Computed properties of HfW2Sn (P21/m)

HfW2Sn was derived from HfNb2Sn (P21/m) by replacing Nb by W.

PBEsol: plane-wave DFT (VASP), gave the structure
PET-OMat-S: machine-learned potential, relaxed for itself
r2SCAN: meta-GGA DFT (VASP), relaxed for itself
TM: meta-GGA DFT (VASP), relaxed for itself

Computing times, on virtual CPUs of a shared Intel Xeon server
Method | k-points | One run
PBEsol (VASP) | 8×10×4 | 3 min on 2 CPUs
r2SCAN (VASP) | 8×10×4 | 2.3 min on 6 CPUs
TM (VASP) | 8×10×4 | 4 min on 6 CPUs
PET-OMat-S | n/a | under 1 s on 1 CPU
One run is the wall time to compute the 8-atom cell from scratch, at fixed geometry with those k-points, plus any analysis of its bands, orbitals and charges, which differs between methods.

The relaxed crystal lies within 0.1 Å of the higher symmetry Cmcm. In a test of crystals so near a higher symmetry, about one in twenty had stopped over 1 meV per atom short of its minimum. TM is Tao and Mo's meta-GGA, which comes from an expansion of the density matrix. The density of states is a broadened average over interpolated bands, and can be 20% or more from the value at the Fermi level itself.

Property | PBEsol | PET-OMat-S | r2SCAN | TM
Formation energy (eV/atom) | −0.002 | 0.031 | 0.031 | −0.052
Volume per atom (Å³) | 18.32 | 18.95 | 18.66 | 18.41
Bulk modulus (GPa) | n/a | 170 | n/a | n/a
Density of states at E_F (states/eV per atom) | 0.55 | n/a | 0.49 | 0.52

It has no band gap in PBEsol, and the states at the Fermi level are mainly W d and Hf d.

At 0 K, PET-OMat-S finds no imaginary vibration in a supercell of 64 atoms.

data_HfW2Sn
_symmetry_space_group_name_H-M 'P21/m'
_symmetry_Int_Tables_number 11
_cell_length_a 4.527
_cell_length_b 3.333
_cell_length_c 9.971
_cell_angle_alpha 90
_cell_angle_beta 103.02
_cell_angle_gamma 90
loop_
_atom_site_label
_atom_site_fract_x
_atom_site_fract_y
_atom_site_fract_z
W1 0.5513 0.75 0.1034
W2 0.0576 0.25 0.1163
Sn1 0.6647 0.25 0.3319
Hf1 0.1845 0.75 0.3717